Crystal record: Rb2PbSe2O8 (R-3m)

Rb2PbSe2O8 was modelled from K2PbS2O8 (R-3m) by replacing S by Se, then replacing K by Rb.

Our DFT code relaxed the cell in r2SCAN, with our DFT code's soft PAW datasets, plane waves to 500 eV, Gaussian smearing of 0.02 eV. That geometry also served for the hybrid HSE06 (our DFT code). A copy was also relaxed with PBEsol (our DFT code) and the machine-learned potential MACE-MPA-0.

Computing times, on virtual CPUs of a shared AMD EPYC server
Method | k-points | One run
r2SCAN (our DFT code) | 5×5×5 | 36 s on 1 CPU
PBEsol (our DFT code) | 5×5×5 | 31 s on 1 CPU
r2SCAN (our DFT code, second run) | 5×5×5 | 36 s on 2 CPUs
r2SCAN-L (VASP) | 5×5×5 | not given
HSE06 (our DFT code) | 3×3×3 | 35 s on 1 CPU
DSH (our DFT code) | 3×3×3 | 47 s on 1 CPU
HSE06+BSE (VASP) | 5×5×5 | not given
MACE-MPA-0 | n/a | under 1 s on 1 CPU
One run is the wall time to compute the 13-atom cell from scratch, at fixed geometry with those k-points, plus any analysis of its bands, orbitals and charges, which differs between methods. One run of DSH (our DFT code) leaves out the run for its permittivity. The time of a method with +BSE in its name includes its semilocal bands and screening, but not the run whose gap it borrows.

Spin-orbit coupling is left out of the properties listed below, though the crystal holds Pb.

data_Rb2PbSe2O8
_symmetry_space_group_name_H-M 'R-3m'
_symmetry_Int_Tables_number 166
_cell_length_a 5.783
_cell_length_b 5.783
_cell_length_c 21.987
_cell_angle_alpha 90
_cell_angle_beta 90
_cell_angle_gamma 120
loop_
_atom_site_label
_atom_site_fract_x
_atom_site_fract_y
_atom_site_fract_z
O1 0 0 0.3232
O2 0.1778 0.3555 0.0896
Se1 0 0 0.3975
Rb1 0 0 0.1989
Pb1 0 0 0

Pb has 6 O at 2.66 Å.

Property | r2SCAN | HSE06 | PBEsol | MACE-MPA-0
Band gap (eV) | 4.29 | 5.27 | 3.49 | n/a
Formation energy (eV/atom) | −1.333 | n/a | −1.260 | −1.360
Volume per atom (Å³) | 16.33 | n/a | 16.20 | 17.57
Bulk modulus (GPa) | n/a | n/a | 39 | 29
Harmonic-mean electron mass (m_e) | 0.597 | n/a | 0.605 | n/a
Harmonic-mean hole mass (m_e) | 2.79 | n/a | 2.77 | n/a
Mean electronic permittivity | 3.07 | n/a | 3.31 | n/a
Shear modulus (GPa) | n/a | n/a | 17 | 14

In r2SCAN the gap is indirect; the valence edge is mainly O p. The hybrid DSH in our DFT code disagrees on the band gap, giving 7.16 eV. Excitons were added by the Bethe-Salpeter equation (HSE06+BSE, in VASP), on r2SCAN bands moved rigidly to the gap of HSE06. In tests, such excitons' binding energies lay 10 to 90% above those of published calculations. The ions are held still. In a polar crystal their screening weakens the real binding, at times severalfold if it is well under 1 eV. The equation's k-mesh and limited bands can put its refractive index 5% off, or 10% near the absorption edge. HSE06's gap is often 1 to 3 eV too narrow in a wide-gap crystal, and about 1 eV in a thin film, which puts the excitons too low by as much, and an index up to 15% too high. In HSE06+BSE, the lowest direct exciton's binding energy is 1.81 eV, the lowest bright exciton's energy is 3.90 eV and the mean refractive index at 589 nm is 1.90. The binding energy counts from the smallest direct gap, and that exciton is bright.

At 0 K, r2SCAN finds a vibration that is very soft or unstable.